Relaxed structures: LuScCu2O2Se2

A uniaxial stress strained LuScCu2O2Se2 along [110]. Positive strain is tensile. The atoms and the rest of the lattice relaxed, so that the only stress is the imposed one.

LuScCu2O2Se2 (P4mm), relaxed in PBEsol (VASP):
{"group": "P4mm", "cell": {"a": 3.723, "c": 8.601}, "sites": [["Cu", "2c", 0, 0.5, 0.3784], ["Lu", "1a", 0, 0, 0.0033], ["O", "2c", 0, 0.5, 0.8698], ["Sc", "1b", 0.5, 0.5, 0.7589], ["Se", "1a", 0, 0, 0.567], ["Se", "1b", 0.5, 0.5, 0.1843]]}

LuScCu2O2Se2 (P4mm), relaxed in LDA+U (GPAW):
{"group": "P4mm", "cell": {"a": 3.676, "c": 8.535}, "sites": [["Cu", "2c", 0, 0.5, 0.3786], ["Lu", "1a", 0, 0, 0.003], ["O", "2c", 0, 0.5, 0.8694], ["Sc", "1b", 0.5, 0.5, 0.759], ["Se", "1a", 0, 0, 0.5683], ["Se", "1b", 0.5, 0.5, 0.1837]]}

LuScCu2O2Se2 (P4mm), -1.5% uniaxial strain along [110], relaxed in r2SCAN (VASP):
{"group": "Cmm2", "cell": {"a": 5.222, "b": 5.328, "c": 8.772}, "sites": [["Cu", "4c", 0.25, 0.25, 0.621], ["Lu", "2a", 0, 0, 0.9986], ["O", "4c", 0.25, 0.25, 0.1302], ["Sc", "2b", 0, 0.5, 0.2402], ["Se", "2a", 0, 0, 0.434], ["Se", "2b", 0, 0.5, 0.8149]]}

LuScCu2O2Se2 (P4mm), -1.5% uniaxial strain along [110], relaxed in PBEsol (VASP):
{"group": "Cmm2", "cell": {"a": 5.185, "b": 5.288, "c": 8.646}, "sites": [["Cu", "4c", 0.25, 0.25, 0.6215], ["Lu", "2a", 0, 0, 0.9966], ["O", "4c", 0.25, 0.25, 0.1303], ["Sc", "2b", 0, 0.5, 0.2417], ["Se", "2a", 0, 0, 0.4325], ["Se", "2b", 0, 0.5, 0.8158]]}

LuScCu2O2Se2 (P4mm), -3% uniaxial strain along [110], relaxed in r2SCAN (VASP):
{"group": "Cmm2", "cell": {"a": 5.143, "b": 5.357, "c": 8.81}, "sites": [["Cu", "4c", 0.25, 0.25, 0.6208], ["Lu", "2a", 0, 0, 0.9986], ["O", "4c", 0.25, 0.25, 0.1303], ["Sc", "2b", 0, 0.5, 0.2408], ["Se", "2a", 0, 0, 0.4335], ["Se", "2b", 0, 0.5, 0.8149]]}

LuScCu2O2Se2 (P4mm), -3% uniaxial strain along [110], relaxed in PBEsol (VASP):
{"group": "Cmm2", "cell": {"a": 5.106, "b": 5.313, "c": 8.69}, "sites": [["Cu", "4c", 0.25, 0.25, 0.6213], ["Lu", "2a", 0, 0, 0.9965], ["O", "4c", 0.25, 0.25, 0.1304], ["Sc", "2b", 0, 0.5, 0.2422], ["Se", "2a", 0, 0, 0.4321], ["Se", "2b", 0, 0.5, 0.8157]]}

LuScCu2O2Se2 (P4mm), -4.5% uniaxial strain along [110], relaxed in r2SCAN (VASP):
{"group": "Cmm2", "cell": {"a": 5.063, "b": 5.387, "c": 8.849}, "sites": [["Cu", "4c", 0.25, 0.25, 0.6207], ["Lu", "2a", 0, 0, 0.9985], ["O", "4c", 0.25, 0.25, 0.1304], ["Sc", "2b", 0, 0.5, 0.2413], ["Se", "2a", 0, 0, 0.4332], ["Se", "2b", 0, 0.5, 0.8147]]}

LuScCu2O2Se2 (P4mm), -4.5% uniaxial strain along [110], relaxed in PBEsol (VASP):
{"group": "Cmm2", "cell": {"a": 5.028, "b": 5.34, "c": 8.734}, "sites": [["Cu", "4c", 0.25, 0.25, 0.6212], ["Lu", "2a", 0, 0, 0.9967], ["O", "4c", 0.25, 0.25, 0.1305], ["Sc", "2b", 0, 0.5, 0.2427], ["Se", "2a", 0, 0, 0.4318], ["Se", "2b", 0, 0.5, 0.8155]]}

LuScCu2O2Se2 (P4mm), -4.5% uniaxial strain along [110], relaxed in LDA+U (GPAW):
{"group": "Cmm2", "cell": {"a": 4.964, "b": 5.276, "c": 8.657}, "sites": [["Cu", "4c", 0.25, 0.25, 0.6209], ["Lu", "2a", 0, 0, 0.997], ["O", "4c", 0.25, 0.25, 0.131], ["Sc", "2b", 0, 0.5, 0.2428], ["Se", "2a", 0, 0, 0.4305], ["Se", "2b", 0, 0.5, 0.816]]}

LuScCu2O2Se2 (P4mm), -4.5% uniaxial strain along [110], other dimensions held, relaxed in r2SCAN (VASP):
{"group": "Cmm2", "cell": {"a": 5.063, "b": 5.302, "c": 8.733}, "sites": [["Cu", "4c", 0.25, 0.25, 0.6209], ["Lu", "2a", 0, 0, 0.9964], ["O", "4c", 0.25, 0.25, 0.1305], ["Sc", "2b", 0, 0.5, 0.2437], ["Se", "2a", 0, 0, 0.4316], ["Se", "2b", 0, 0.5, 0.8156]]}

LuScCu2O2Se2 (P4mm), -4.5% uniaxial strain along [110], other dimensions held, relaxed in PBEsol (VASP):
{"group": "Cmm2", "cell": {"a": 5.028, "b": 5.264, "c": 8.601}, "sites": [["Cu", "4c", 0.25, 0.25, 0.621], ["Lu", "2a", 0, 0, 0.9946], ["O", "4c", 0.25, 0.25, 0.1308], ["Sc", "2b", 0, 0.5, 0.2454], ["Se", "2a", 0, 0, 0.4298], ["Se", "2b", 0, 0.5, 0.8166]]}
